Relaxed structures: Sc2Te3

Biaxial strain was applied to Sc2Te3 in the (001) plane. Positive strain is tensile. The atoms and the rest of the lattice relaxed, so that the only stress is the imposed one.

Sc2Te3 (C2/c), relaxed in PBEsol (GPAW) (doubtful):
{"group": "C2/c", "cell": {"a": 9.733, "b": 7.283, "c": 7.472, "beta": 109.16}, "sites": [["Sc", "8f", 0.1587, 0.2924, 0.6592], ["Te", "4e", 0, 0.4012, 0.25], ["Te", "8f", 0.1588, 0.0592, 0.9721]]}

Sc2Te3 (C2/c), +1% biaxial strain in the (001) plane, relaxed in PBEsol (GPAW) (doubtful):
{"group": "C2/c", "cell": {"a": 9.83, "b": 7.356, "c": 7.423, "beta": 109.17}, "sites": [["Sc", "8f", 0.1577, 0.293, 0.6589], ["Te", "4e", 0, 0.4026, 0.25], ["Te", "8f", 0.16, 0.0579, 0.9725]]}

Sc2Te3 (C2/c), +2% biaxial strain in the (001) plane, relaxed in PBEsol (GPAW) (doubtful):
{"group": "C2/c", "cell": {"a": 9.927, "b": 7.428, "c": 7.377, "beta": 109.19}, "sites": [["Sc", "8f", 0.157, 0.2936, 0.6587], ["Te", "4e", 0, 0.4041, 0.25], ["Te", "8f", 0.1611, 0.0567, 0.9729]]}

Sc2Te3 (C2/c), +3% biaxial strain in the (001) plane, relaxed in PBEsol (GPAW) (doubtful):
{"group": "C2/c", "cell": {"a": 10.024, "b": 7.501, "c": 7.334, "beta": 109.2}, "sites": [["Sc", "8f", 0.1565, 0.2946, 0.6587], ["Te", "4e", 0, 0.4055, 0.25], ["Te", "8f", 0.1623, 0.0553, 0.973]]}

Sc2Te3 (C2/c), +3% biaxial strain in the (001) plane, other dimensions held, relaxed in PBEsol (GPAW) (doubtful):
{"group": "C2/c", "cell": {"a": 10.024, "b": 7.501, "c": 7.497, "beta": 109.69}, "sites": [["Sc", "8f", 0.1574, 0.2935, 0.6598], ["Te", "4e", 0, 0.4063, 0.25], ["Te", "8f", 0.1621, 0.0553, 0.9724]]}
